Relaxed structures: Mo3Pd2N

In Mo3Pd2N, one N atom in 4 was replaced by C, O or S. All runs used one cell of 24 atoms, in which the atoms and the lattice relaxed.

Mo3Pd2N (P4132), relaxed in vdW-DF3-opt1 (Quantum ESPRESSO):
{"group": "P4_132", "cell": {"a": 6.809}, "sites": [["Mo", "12d", 0.0477, 0.875, 0.7023], ["N", "4a", 0.125, 0.625, 0.875], ["Pd", "8c", 0.06, 0.06, 0.06]]}

Mo3Pd2N (P4132), relaxed in r2SCAN+D3(BJ) (our DFT code):
{"group": "P4_132", "cell": {"a": 6.795}, "sites": [["Mo", "12d", 0.0482, 0.875, 0.7018], ["N", "4a", 0.125, 0.625, 0.875], ["Pd", "8c", 0.0601, 0.0601, 0.0601]]}

Mo3Pd2N (P4132), relaxed in HSE06 (our DFT code):
{"group": "P4_132", "cell": {"a": 6.784}, "sites": [["Mo", "12d", 0.0482, 0.875, 0.7018], ["N", "4a", 0.125, 0.625, 0.875], ["Pd", "8c", 0.0597, 0.0597, 0.0597]]}

C substituting for N in Mo3Pd2N (P4132), 1 in 4, relaxed in r2SCAN (our DFT code):
{"group": "R32", "cell": {"a": 9.668, "c": 11.819}, "sites": [["C", "3a", 0, 0, 0], ["Mo", "9d", 0, 0.4218, 0], ["Mo", "9e", 0, 0.8274, 0.5], ["Mo", "18f", 0.0567, 0.1912, 0.1162], ["N", "9e", 0, 0.2482, 0.5], ["Pd", "6c", 0, 0, 0.3145], ["Pd", "18f", 0.0408, 0.5812, 0.3951]]}

C substituting for N in Mo3Pd2N (P4132), 1 in 4, relaxed in PBEsol (our DFT code):
{"group": "R32", "cell": {"a": 9.61, "c": 11.747}, "sites": [["C", "3a", 0, 0, 0], ["Mo", "9d", 0, 0.4216, 0], ["Mo", "9e", 0, 0.8276, 0.5], ["Mo", "18f", 0.0571, 0.1917, 0.1161], ["N", "9e", 0, 0.2484, 0.5], ["Pd", "6c", 0, 0, 0.3144], ["Pd", "18f", 0.0408, 0.581, 0.3951]]}

C substituting for N in Mo3Pd2N (P4132), 1 in 4, relaxed in vdW-DF3-opt1 (Quantum ESPRESSO):
{"group": "R32", "cell": {"a": 9.647, "c": 11.793}, "sites": [["C", "3a", 0, 0, 0], ["Mo", "9d", 0, 0.4217, 0], ["Mo", "9e", 0, 0.8275, 0.5], ["Mo", "18f", 0.057, 0.1915, 0.1162], ["N", "9e", 0, 0.2484, 0.5], ["Pd", "6c", 0, 0, 0.3148], ["Pd", "18f", 0.0405, 0.5806, 0.395]]}

C substituting for N in Mo3Pd2N (P4132), 1 in 4, relaxed in r2SCAN+D3(BJ) (our DFT code):
{"group": "R32", "cell": {"a": 9.626, "c": 11.769}, "sites": [["C", "3a", 0, 0, 0], ["Mo", "9d", 0, 0.4221, 0], ["Mo", "9e", 0, 0.827, 0.5], ["Mo", "18f", 0.0568, 0.1912, 0.1164], ["N", "9e", 0, 0.2482, 0.5], ["Pd", "6c", 0, 0, 0.3147], ["Pd", "18f", 0.0407, 0.5809, 0.395]]}

C substituting for N in Mo3Pd2N (P4132), 1 in 4, relaxed in HSE06 (our DFT code):
{"group": "R32", "cell": {"a": 9.612, "c": 11.753}, "sites": [["C", "3a", 0, 0, 0], ["Mo", "9d", 0, 0.4221, 0], ["Mo", "9e", 0, 0.8271, 0.5], ["Mo", "18f", 0.0568, 0.1912, 0.1164], ["N", "9e", 0, 0.2482, 0.5], ["Pd", "6c", 0, 0, 0.315], ["Pd", "18f", 0.0404, 0.5805, 0.3949]]}

O substituting for N in Mo3Pd2N (P4132), 1 in 4, relaxed in r2SCAN (our DFT code):
{"group": "R32", "cell": {"a": 9.648, "c": 11.852}, "sites": [["Mo", "9d", 0, 0.4244, 0], ["Mo", "9e", 0, 0.8261, 0.5], ["Mo", "18f", 0.0606, 0.1971, 0.1172], ["N", "9e", 0, 0.2502, 0.5], ["O", "3a", 0, 0, 0], ["Pd", "6c", 0, 0, 0.3144], ["Pd", "18f", 0.0381, 0.5781, 0.395]]}

O substituting for N in Mo3Pd2N (P4132), 1 in 4, relaxed in PBEsol (our DFT code):
{"group": "R32", "cell": {"a": 9.59, "c": 11.775}, "sites": [["Mo", "9d", 0, 0.4239, 0], ["Mo", "9e", 0, 0.8265, 0.5], ["Mo", "18f", 0.0598, 0.1965, 0.1167], ["N", "9e", 0, 0.2502, 0.5], ["O", "3a", 0, 0, 0], ["Pd", "6c", 0, 0, 0.3143], ["Pd", "18f", 0.0384, 0.5786, 0.395]]}

O substituting for N in Mo3Pd2N (P4132), 1 in 4, relaxed in vdW-DF3-opt1 (Quantum ESPRESSO):
{"group": "R32", "cell": {"a": 9.628, "c": 11.823}, "sites": [["Mo", "9d", 0, 0.4242, 0], ["Mo", "9e", 0, 0.8264, 0.5], ["Mo", "18f", 0.06, 0.1966, 0.1169], ["N", "9e", 0, 0.2502, 0.5], ["O", "3a", 0, 0, 0], ["Pd", "6c", 0, 0, 0.3147], ["Pd", "18f", 0.0381, 0.578, 0.3948]]}

O substituting for N in Mo3Pd2N (P4132), 1 in 4, relaxed in r2SCAN+D3(BJ) (our DFT code):
{"group": "R32", "cell": {"a": 9.607, "c": 11.801}, "sites": [["Mo", "9d", 0, 0.4246, 0], ["Mo", "9e", 0, 0.826, 0.5], ["Mo", "18f", 0.0604, 0.1966, 0.1173], ["N", "9e", 0, 0.2503, 0.5], ["O", "3a", 0, 0, 0], ["Pd", "6c", 0, 0, 0.3146], ["Pd", "18f", 0.0381, 0.578, 0.3949]]}

O substituting for N in Mo3Pd2N (P4132), 1 in 4, relaxed in HSE06 (our DFT code):
{"group": "R32", "cell": {"a": 9.59, "c": 11.786}, "sites": [["Mo", "9d", 0, 0.4246, 0], ["Mo", "9e", 0, 0.8257, 0.5], ["Mo", "18f", 0.0608, 0.1971, 0.1175], ["N", "9e", 0, 0.25, 0.5], ["O", "3a", 0, 0, 0], ["Pd", "6c", 0, 0, 0.315], ["Pd", "18f", 0.0377, 0.5774, 0.3948]]}

S substituting for N in Mo3Pd2N (P4132), 1 in 4, relaxed in r2SCAN (our DFT code):
{"group": "R32", "cell": {"a": 9.745, "c": 12.001}, "sites": [["Mo", "9d", 0, 0.4226, 0], ["Mo", "9e", 0, 0.8274, 0.5], ["Mo", "18f", 0.0613, 0.2047, 0.1257], ["N", "9e", 0, 0.242, 0.5], ["Pd", "6c", 0, 0, 0.3141], ["Pd", "18f", 0.0382, 0.5784, 0.3948], ["S", "3a", 0, 0, 0]]}

S substituting for N in Mo3Pd2N (P4132), 1 in 4, relaxed in PBEsol (our DFT code):
{"group": "R32", "cell": {"a": 9.682, "c": 11.925}, "sites": [["Mo", "9d", 0, 0.4226, 0], ["Mo", "9e", 0, 0.8276, 0.5], ["Mo", "18f", 0.0608, 0.2039, 0.1255], ["N", "9e", 0, 0.2424, 0.5], ["Pd", "6c", 0, 0, 0.3145], ["Pd", "18f", 0.0382, 0.5785, 0.3948], ["S", "3a", 0, 0, 0]]}

S substituting for N in Mo3Pd2N (P4132), 1 in 4, relaxed in vdW-DF3-opt1 (Quantum ESPRESSO):
{"group": "R32", "cell": {"a": 9.723, "c": 11.971}, "sites": [["Mo", "9d", 0, 0.4225, 0], ["Mo", "9e", 0, 0.8276, 0.5], ["Mo", "18f", 0.0612, 0.2043, 0.1257], ["N", "9e", 0, 0.2422, 0.5], ["Pd", "6c", 0, 0, 0.3147], ["Pd", "18f", 0.0378, 0.5778, 0.3946], ["S", "3a", 0, 0, 0]]}

S substituting for N in Mo3Pd2N (P4132), 1 in 4, relaxed in r2SCAN+D3(BJ) (our DFT code):
{"group": "R32", "cell": {"a": 9.701, "c": 11.947}, "sites": [["Mo", "9d", 0, 0.4229, 0], ["Mo", "9e", 0, 0.8272, 0.5], ["Mo", "18f", 0.0611, 0.204, 0.1258], ["N", "9e", 0, 0.2421, 0.5], ["Pd", "6c", 0, 0, 0.3144], ["Pd", "18f", 0.038, 0.5782, 0.3947], ["S", "3a", 0, 0, 0]]}

S substituting for N in Mo3Pd2N (P4132), 1 in 4, relaxed in HSE06 (our DFT code):
{"group": "R32", "cell": {"a": 9.686, "c": 11.943}, "sites": [["Mo", "9d", 0, 0.4228, 0], ["Mo", "9e", 0, 0.8275, 0.5], ["Mo", "18f", 0.0622, 0.2053, 0.1259], ["N", "9e", 0, 0.2418, 0.5], ["Pd", "6c", 0, 0, 0.3144], ["Pd", "18f", 0.0373, 0.5772, 0.3947], ["S", "3a", 0, 0, 0]]}
